Relaxed structures from a DFT study of As on Hf's site in HfS2 (P-3m1)

They can include metastable forms and reference structures, such as a clean host or a free molecule. Learned potentials proposed many of the starting structures, and made any amorphous part.

A periodic cell (AsHf17S36, charge -1), relaxed in r2SCAN+rVV10:
54
Lattice="10.8913 0 0 5.4457 9.4321 0 0 0 11.7602" pbc="T T T"
As 0.004 0.006 0.007
Hf 3.634 0.006 0.005
Hf 1.822 3.13 0.003
Hf 9.1 3.104 -0.001
Hf 10.886 6.281 0.027
S 3.664 2.111 1.439
S 7.257 2.095 1.434
S 10.908 2.098 1.421
S 5.444 5.238 1.43
S 9.06 5.229 1.425
S 12.711 5.242 1.443
S 7.276 8.399 1.413
S 10.901 8.382 1.447
S 14.527 8.393 1.394
S 1.816 1.049 4.449
S 9.078 1.049 4.446
S 7.261 4.19 4.449
S 10.893 4.189 4.445
S 5.447 7.338 4.446
S 9.074 7.337 4.447
S 12.711 7.338 4.445
S 5.448 1.052 4.451
S 3.632 4.191 4.451
Hf 0 0.001 5.881
Hf 3.63 0.002 5.881
Hf 7.264 0.001 5.88
Hf 1.815 3.143 5.882
Hf 5.446 3.145 5.885
Hf 9.078 3.142 5.881
Hf 3.634 6.289 5.88
Hf 7.259 6.287 5.88
Hf 10.893 6.287 5.875
S 3.629 2.096 7.317
S 7.263 2.095 7.315
S 10.891 2.095 7.315
S 5.446 5.241 7.317
S 9.078 5.24 7.31
S 12.707 5.241 7.31
S 7.261 8.383 7.312
S 10.893 8.382 7.309
S 14.522 8.382 7.313
S 9.071 1.034 10.344
S 5.448 1.054 10.312
S 3.638 4.188 10.318
S 7.284 4.202 10.332
S 10.9 4.197 10.329
S 5.436 7.331 10.338
S 9.089 7.338 10.327
S 12.679 7.323 10.319
S 1.821 1.041 10.367
Hf 5.465 3.15 11.736
Hf 7.245 6.328 11.754
Hf 14.528 6.305 11.753
Hf 12.715 9.427 11.753

A periodic cell (AsHf35S72, charge -1), relaxed in r2SCAN+rVV10:
108
Lattice="10.8913 -6.2881 -5.8801 0 12.5762 -5.8801 10.8913 6.2881 5.8801" pbc="T T T"
S 10.894 -2.082 -7.325
S 9.08 1.046 -7.315
S 12.712 1.047 -7.318
S 7.262 4.19 -7.319
S 10.894 4.19 -7.313
S 14.525 4.191 -7.317
S 5.449 7.338 -7.312
S 9.077 7.339 -7.313
S 12.709 7.337 -7.315
S 16.338 7.336 -7.312
S 3.642 10.473 -7.319
S 7.266 10.481 -7.316
S 10.894 10.481 -7.318
S 14.524 10.477 -7.312
S 18.148 10.474 -7.322
As 10.894 -6.285 -5.877
Hf 9.095 -3.168 -5.885
Hf 7.268 -0.008 -5.881
Hf 10.897 -0.01 -5.878
Hf 5.448 3.144 -5.881
Hf 9.075 3.139 -5.883
Hf 12.712 3.137 -5.884
Hf 3.627 6.296 -5.88
Hf 7.26 6.286 -5.883
Hf 10.893 6.288 -5.885
Hf 14.526 6.287 -5.883
Hf 5.441 9.441 -5.875
Hf 9.077 9.438 -5.882
Hf 12.709 9.434 -5.882
Hf 16.353 9.439 -5.875
S 10.895 -4.176 -4.464
S 10.893 2.1 -4.45
S 14.526 2.095 -4.451
S 9.08 5.238 -4.451
S 12.707 5.236 -4.451
S 16.339 5.24 -4.451
S 7.269 8.38 -4.45
S 14.522 8.383 -4.451
S 1.831 11.519 -4.462
S 19.957 11.517 -4.463
S 9.076 -1.033 -4.45
S 12.711 -1.036 -4.444
S 7.262 2.1 -4.448
S 5.452 5.236 -4.448
S 3.643 8.375 -4.449
S 10.892 8.383 -4.449
S 18.147 8.377 -4.442
S 5.461 11.527 -4.445
S 9.081 11.53 -4.449
S 12.706 11.527 -4.449
S 16.329 11.527 -4.446
S 5.46 1.049 -1.437
S 9.081 1.048 -1.432
S 12.706 1.046 -1.434
S 16.328 1.05 -1.435
S 1.833 1.06 -1.419
S 19.957 1.058 -1.421
S 3.641 4.199 -1.44
S 7.267 4.193 -1.431
S 10.897 4.193 -1.433
S 14.518 4.197 -1.433
S 18.144 4.202 -1.435
S 5.45 7.336 -1.43
S 9.082 7.34 -1.431
S 12.708 7.338 -1.432
S 16.337 7.34 -1.435
S 7.262 10.482 -1.431
S 10.895 10.475 -1.432
S 14.526 10.476 -1.434
S 9.077 13.61 -1.438
S 12.712 13.608 -1.434
S 10.892 16.749 -1.421
Hf 3.604 0 -0.001
Hf 7.251 0 -0.001
Hf 10.894 0 -0.001
Hf 14.536 -0.001 -0.001
Hf 18.185 -0.002 -0.002
Hf 1.803 3.123 -0.004
Hf 5.437 3.137 -0.007
Hf 9.079 3.142 0
Hf 12.712 3.138 0
Hf 16.345 3.139 -0.007
Hf 3.625 6.273 -0.002
Hf 7.263 6.289 0.001
Hf 10.895 6.288 0.003
Hf 14.528 6.291 0
Hf 5.449 9.432 -0.001
Hf 9.076 9.44 0.002
Hf 12.713 9.437 0.001
Hf 7.272 12.592 0.001
Hf 10.892 12.585 -0.005
Hf 9.093 15.742 -0.002
Hf 12.691 15.744 -0.002
S 3.639 2.102 1.436
S 7.265 2.099 1.431
S 10.894 2.094 1.436
S 14.523 2.095 1.433
S 18.145 2.103 1.434
S 5.451 5.239 1.431
S 9.08 5.239 1.433
S 12.712 5.237 1.43
S 16.338 5.24 1.432
S 7.263 8.386 1.435
S 10.893 8.387 1.431
S 14.526 8.386 1.437
S 9.078 11.529 1.436
S 12.708 11.528 1.434
S 10.892 14.659 1.439

A periodic cell (AsHf17S36, charge -1), relaxed in HSE06:
54
Lattice="10.8913 0 0 5.4457 9.4321 0 0 0 11.7602" pbc="T T T"
As 0.005 0.004 0.005
Hf 3.639 0.009 0.005
Hf 1.827 3.132 0.004
Hf 9.101 3.099 0
Hf 10.881 6.275 0.031
S 3.669 2.115 1.435
S 7.256 2.094 1.43
S 10.915 2.092 1.406
S 5.445 5.241 1.426
S 9.055 5.224 1.42
S 12.707 5.243 1.443
S 7.273 8.41 1.401
S 14.529 8.395 1.381
S 10.897 8.371 1.451
S 9.078 1.049 4.45
S 10.892 4.188 4.448
S 5.448 7.338 4.45
S 12.711 7.338 4.449
S 1.816 1.049 4.452
S 5.447 1.052 4.455
S 3.632 4.191 4.454
S 7.261 4.19 4.453
S 9.075 7.337 4.45
Hf 0 0.001 5.88
Hf 3.63 0.001 5.881
Hf 7.265 0.001 5.88
Hf 1.815 3.143 5.882
Hf 5.447 3.146 5.886
Hf 9.078 3.142 5.881
Hf 3.634 6.289 5.879
Hf 7.26 6.288 5.88
Hf 10.893 6.286 5.875
S 3.63 2.096 7.312
S 7.263 2.095 7.312
S 10.892 2.095 7.311
S 5.446 5.242 7.313
S 9.078 5.24 7.306
S 12.708 5.241 7.306
S 7.261 8.383 7.308
S 10.893 8.382 7.305
S 14.523 8.383 7.308
S 5.449 1.062 10.309
S 3.64 4.19 10.317
S 7.291 4.208 10.337
S 10.9 4.193 10.334
S 9.091 7.339 10.33
S 12.676 7.319 10.325
S 1.818 1.04 10.38
S 9.071 1.024 10.358
S 5.43 7.336 10.352
Hf 5.468 3.156 11.731
Hf 7.243 6.334 11.756
Hf 14.522 6.303 11.754
Hf 12.708 9.423 11.754

A periodic cell (AsHf17S36, net moment 1 μB), relaxed in HSE06:
54
Lattice="10.8913 0 0 5.4457 9.4321 0 0 0 11.7602" pbc="T T T"
As 0.005 0.003 0.004
Hf 10.887 6.281 0.004
Hf 14.52 6.288 0.009
Hf 12.688 9.427 0.008
S 10.909 2.019 1.384
S 3.652 2.106 1.427
S 7.262 2.098 1.435
S 5.451 5.24 1.433
S 9.06 5.228 1.427
S 12.706 5.235 1.439
S 7.212 8.439 1.379
S 14.582 8.427 1.373
S 10.889 8.37 1.452
S 1.818 1.049 4.449
S 9.077 1.049 4.447
S 7.259 4.19 4.45
S 10.892 4.187 4.441
S 5.448 7.336 4.447
S 9.074 7.338 4.441
S 12.711 7.339 4.441
S 5.446 1.053 4.45
S 3.635 4.189 4.451
Hf 0.001 0 5.88
Hf 3.63 0 5.881
Hf 7.264 0.001 5.879
Hf 1.815 3.142 5.882
Hf 5.448 3.145 5.889
Hf 9.078 3.142 5.88
Hf 3.634 6.29 5.879
Hf 7.261 6.289 5.88
Hf 10.892 6.287 5.871
S 3.628 2.094 7.32
S 7.265 2.094 7.32
S 10.892 2.097 7.314
S 5.447 5.245 7.32
S 9.08 5.242 7.31
S 12.704 5.243 7.31
S 7.262 8.383 7.313
S 10.893 8.379 7.31
S 14.521 8.383 7.312
S 5.455 1.063 10.308
S 3.64 4.197 10.32
S 7.287 4.205 10.331
S 10.895 4.194 10.328
S 9.086 7.336 10.325
S 12.695 7.328 10.334
S 1.763 1.007 10.385
S 9.133 0.994 10.382
S 5.437 7.411 10.375
Hf 1.831 3.144 11.748
Hf 3.657 0.007 11.751
Hf 9.088 3.124 11.759
Hf 5.462 3.152 11.758
Hf 7.257 6.31 11.757

A periodic cell (AsHf17S36, charge -1), relaxed in DD-RSH-CAM:
54
Lattice="10.8913 0 0 5.4457 9.4321 0 0 0 11.7602" pbc="T T T"
As 0.005 0.004 0.005
Hf 3.642 0.01 0.005
Hf 1.829 3.134 0.004
Hf 9.101 3.098 0
Hf 10.882 6.275 0.034
S 3.67 2.116 1.439
S 7.255 2.094 1.432
S 10.917 2.087 1.406
S 5.445 5.241 1.429
S 9.054 5.224 1.424
S 12.706 5.243 1.45
S 7.271 8.415 1.401
S 14.533 8.397 1.379
S 10.897 8.368 1.457
S 1.816 1.049 4.448
S 9.078 1.049 4.446
S 7.261 4.19 4.45
S 10.892 4.188 4.445
S 5.447 7.338 4.446
S 9.075 7.338 4.446
S 12.71 7.338 4.444
S 5.447 1.051 4.451
S 3.633 4.191 4.451
Hf 0 0.001 5.88
Hf 3.63 0.001 5.881
Hf 7.264 0.001 5.879
Hf 1.815 3.142 5.882
Hf 5.447 3.145 5.886
Hf 9.078 3.142 5.881
Hf 3.634 6.289 5.879
Hf 7.26 6.288 5.88
Hf 10.893 6.287 5.874
S 3.63 2.095 7.317
S 7.263 2.095 7.316
S 10.892 2.095 7.315
S 5.446 5.243 7.317
S 9.078 5.24 7.31
S 12.707 5.241 7.31
S 7.261 8.384 7.313
S 10.893 8.382 7.309
S 14.523 8.383 7.312
S 5.449 1.064 10.303
S 3.641 4.19 10.31
S 7.292 4.208 10.334
S 10.9 4.193 10.331
S 9.092 7.339 10.328
S 12.676 7.318 10.321
S 1.814 1.038 10.382
S 9.074 1.02 10.359
S 5.428 7.34 10.351
Hf 5.467 3.157 11.728
Hf 7.243 6.335 11.756
Hf 14.52 6.3 11.753
Hf 12.704 9.422 11.754

A periodic cell (AsHf17S36, net moment 1 μB), relaxed in DD-RSH-CAM:
54
Lattice="10.8913 0 0 5.4457 9.4321 0 0 0 11.7602" pbc="T T T"
As 0.004 0.003 0.004
Hf 7.265 6.294 -0.001
Hf 10.892 6.279 0.006
Hf 14.508 6.278 0.01
Hf 12.701 9.423 0.007
S 10.908 2.027 1.379
S 3.651 2.106 1.431
S 7.259 2.096 1.431
S 5.446 5.242 1.433
S 9.075 5.235 1.445
S 7.203 8.429 1.38
S 10.889 8.378 1.449
S 14.595 8.42 1.38
S 12.699 5.236 1.461
S 1.818 1.049 4.446
S 9.076 1.048 4.444
S 5.447 1.053 4.447
S 3.635 4.19 4.447
S 7.257 4.189 4.448
S 10.894 4.187 4.438
S 5.447 7.336 4.444
S 9.074 7.339 4.439
S 12.712 7.338 4.435
Hf 0.001 0 5.88
Hf 3.632 0.001 5.881
Hf 1.817 3.143 5.882
Hf 5.445 3.144 5.89
Hf 9.078 3.144 5.88
Hf 3.631 6.289 5.878
Hf 7.261 6.288 5.88
Hf 10.894 6.289 5.87
Hf 12.708 9.431 5.879
S 3.628 2.094 7.325
S 7.265 2.093 7.321
S 10.893 2.097 7.317
S 5.446 5.245 7.322
S 9.083 5.243 7.312
S 12.705 5.242 7.313
S 7.263 8.384 7.316
S 10.893 8.379 7.314
S 14.522 8.383 7.315
S 5.458 1.056 10.311
S 3.648 4.196 10.299
S 7.27 4.196 10.313
S 10.899 4.192 10.325
S 9.088 7.337 10.328
S 12.693 7.327 10.328
S 1.751 1.013 10.383
S 9.143 1.004 10.379
S 5.438 7.404 10.381
Hf 1.84 3.157 11.748
Hf 3.647 0.009 11.752
Hf 9.081 3.139 11.757
Hf 5.455 3.153 11.757
